Relaxed structures: NbMo2TaS8

Hydrostatic pressure was applied to NbMo2TaS8. The atoms and the lattice relaxed at each pressure.

NbMo2TaS8 (P-6m2), relaxed in r2SCAN+D3(BJ) (VASP):
{"group": "P-6m2", "cell": {"a": 3.249, "c": 24.461}, "sites": [["Mo", "2h", "1/3", "2/3", 0.2495], ["Nb", "1a", 0, 0, 0], ["S", "2g", 0, 0, 0.1871], ["S", "2g", 0, 0, 0.3119], ["S", "2h", "1/3", "2/3", 0.0645], ["S", "2h", "1/3", "2/3", 0.4357], ["Ta", "1b", 0, 0, 0.5]]}

NbMo2TaS8 (P-6m2), relaxed in LDA (VASP):
{"group": "P-6m2", "cell": {"a": 3.202, "c": 23.922}, "sites": [["Mo", "2h", "1/3", "2/3", 0.2494], ["Nb", "1a", 0, 0, 0], ["S", "2g", 0, 0, 0.1857], ["S", "2g", 0, 0, 0.3133], ["S", "2h", "1/3", "2/3", 0.0667], ["S", "2h", "1/3", "2/3", 0.4339], ["Ta", "1b", 0, 0, 0.5]]}

NbMo2TaS8 (P-6m2), at 1 GPa, relaxed in r2SCAN+D3(BJ) (VASP):
{"group": "P-6m2", "cell": {"a": 3.24, "c": 24.122}, "sites": [["Mo", "2h", "1/3", "2/3", 0.2495], ["Nb", "1a", 0, 0, 0], ["S", "2g", 0, 0, 0.1862], ["S", "2g", 0, 0, 0.3128], ["S", "2h", "1/3", "2/3", 0.0654], ["S", "2h", "1/3", "2/3", 0.4347], ["Ta", "1b", 0, 0, 0.5]]}

NbMo2TaS8 (P-6m2), at 1 GPa, relaxed in PBE+D3(BJ) (GPAW):
{"group": "P-6m2", "cell": {"a": 3.215, "c": 23.675}, "sites": [["Mo", "2h", "1/3", "2/3", 0.2493], ["Nb", "1a", 0, 0, 0], ["S", "2g", 0, 0, 0.1844], ["S", "2g", 0, 0, 0.3144], ["S", "2h", "1/3", "2/3", 0.0672], ["S", "2h", "1/3", "2/3", 0.4326], ["Ta", "1b", 0, 0, 0.5]]}

NbMo2TaS8 (P-6m2), at 1 GPa, relaxed in LDA (VASP):
{"group": "P-6m2", "cell": {"a": 3.193, "c": 23.627}, "sites": [["Mo", "2h", "1/3", "2/3", 0.2495], ["Nb", "1a", 0, 0, 0], ["S", "2g", 0, 0, 0.1849], ["S", "2g", 0, 0, 0.3142], ["S", "2h", "1/3", "2/3", 0.0676], ["S", "2h", "1/3", "2/3", 0.433], ["Ta", "1b", 0, 0, 0.5]]}

NbMo2TaS8 (P-6m2), at 2 GPa, relaxed in r2SCAN+D3(BJ) (VASP):
{"group": "P-6m2", "cell": {"a": 3.23, "c": 23.859}, "sites": [["Mo", "2h", "1/3", "2/3", 0.2495], ["Nb", "1a", 0, 0, 0], ["S", "2g", 0, 0, 0.1855], ["S", "2g", 0, 0, 0.3135], ["S", "2h", "1/3", "2/3", 0.0662], ["S", "2h", "1/3", "2/3", 0.434], ["Ta", "1b", 0, 0, 0.5]]}

NbMo2TaS8 (P-6m2), at 2 GPa, relaxed in PBE+D3(BJ) (GPAW):
{"group": "P-6m2", "cell": {"a": 3.205, "c": 23.458}, "sites": [["Mo", "2h", "1/3", "2/3", 0.2493], ["Nb", "1a", 0, 0, 0], ["S", "2g", 0, 0, 0.1837], ["S", "2g", 0, 0, 0.315], ["S", "2h", "1/3", "2/3", 0.0679], ["S", "2h", "1/3", "2/3", 0.4319], ["Ta", "1b", 0, 0, 0.5]]}

NbMo2TaS8 (P-6m2), at 2 GPa, relaxed in LDA (VASP):
{"group": "P-6m2", "cell": {"a": 3.184, "c": 23.384}, "sites": [["Mo", "2h", "1/3", "2/3", 0.2497], ["Nb", "1a", 0, 0, 0], ["S", "2g", 0, 0, 0.1843], ["S", "2g", 0, 0, 0.315], ["S", "2h", "1/3", "2/3", 0.0683], ["S", "2h", "1/3", "2/3", 0.4322], ["Ta", "1b", 0, 0, 0.5]]}

NbMo2TaS8 (P-6m2), at 4 GPa, relaxed in r2SCAN+D3(BJ) (VASP):
{"group": "P-6m2", "cell": {"a": 3.213, "c": 23.466}, "sites": [["Mo", "2h", "1/3", "2/3", 0.2495], ["Nb", "1a", 0, 0, 0], ["S", "2g", 0, 0, 0.1845], ["S", "2g", 0, 0, 0.3147], ["S", "2h", "1/3", "2/3", 0.0673], ["S", "2h", "1/3", "2/3", 0.4328], ["Ta", "1b", 0, 0, 0.5]]}

NbMo2TaS8 (P-6m2), at 4 GPa, relaxed in PBE+D3(BJ) (GPAW):
{"group": "P-6m2", "cell": {"a": 3.187, "c": 23.089}, "sites": [["Mo", "2h", "1/3", "2/3", 0.2494], ["Nb", "1a", 0, 0, 0], ["S", "2g", 0, 0, 0.1827], ["S", "2g", 0, 0, 0.3162], ["S", "2h", "1/3", "2/3", 0.069], ["S", "2h", "1/3", "2/3", 0.4308], ["Ta", "1b", 0, 0, 0.5]]}

NbMo2TaS8 (P-6m2), at 4 GPa, relaxed in LDA (VASP):
{"group": "P-6m2", "cell": {"a": 3.167, "c": 22.992}, "sites": [["Mo", "2h", "1/3", "2/3", 0.2498], ["Nb", "1a", 0, 0, 0], ["S", "2g", 0, 0, 0.1833], ["S", "2g", 0, 0, 0.3164], ["S", "2h", "1/3", "2/3", 0.0695], ["S", "2h", "1/3", "2/3", 0.431], ["Ta", "1b", 0, 0, 0.5]]}
